Orthorhombic Nb6MoCu5 from first principles

This crystal was built from Ti6MoCo5 (Immm) by replacing Ti by Nb, then replacing Co by Cu.

How was it computed?
We optimised the atoms and lattice with plane-wave r2SCAN in VASP, keeping the symmetry. We then ran mTASK (VASP) on the result. For comparison we relaxed it with PBEsol (VASP) and the machine-learned potential MACE-MPA-0.

Computing times, on virtual CPUs of a shared Intel Xeon server
Method | k-points | One run
r2SCAN (VASP) | 7×7×7 | not given
r2SCAN (GPAW) | 7×7×7 | 22 min on 8 CPUs
PBEsol (VASP) | 7×7×7 | not given
mTASK (VASP) | 7×7×7 | not given
TPSS (VASP) | 7×7×7 | not given
MACE-MPA-0 | n/a | 1.1 s on 1 CPU
One run is the wall time to compute the 12-atom cell from scratch, at fixed geometry with those k-points, plus any analysis of its bands, orbitals and charges, which differs between methods.

A machine-learned potential finds that this structure, once disturbed, distorts and gains at least 28 meV per atom. mTASK is a more strongly nonlocal form of the meta-GGA TASK, made for the gaps of low-dimensional materials. The density of states is a broadened average over interpolated bands, and can be 20% or more from the value at the Fermi level itself.

Where are the atoms?
data_Nb6MoCu5
_symmetry_space_group_name_H-M 'Immm'
_symmetry_Int_Tables_number 71
_cell_length_a 4.445
_cell_length_b 6.198
_cell_length_c 13.358
_cell_angle_alpha 90
_cell_angle_beta 90
_cell_angle_gamma 90
loop_
_atom_site_label
_atom_site_fract_x
_atom_site_fract_y
_atom_site_fract_z
Nb1 0 0.2529 0
Nb2 0 0.2493 0.3309
Cu1 0 0 0.5
Cu2 0 0 0.162
Cu3 0 0.5 0.1638
Mo1 0.5 0 0

What does the calculation predict?
Method | Formation energy (eV/atom) | Volume per atom (Å³) | Density of states within 0.4 eV of E_F (states/eV per atom)
r2SCAN | 0.137 | 15.33 | 0.71
PBEsol | 0.143 | 15.02 | 0.79
MACE-MPA-0 | 0.117 | 15.54 | n/a
mTASK | n/a | n/a | 0.63

It has no band gap in r2SCAN, and the states at the Fermi level are mainly Nb d.

What is known of its stability?
At 0 K, MACE-MPA-0 finds it unstable, with imaginary vibration at the zone centre (down to 56i cm⁻¹). In r2SCAN it is unstable against its elements.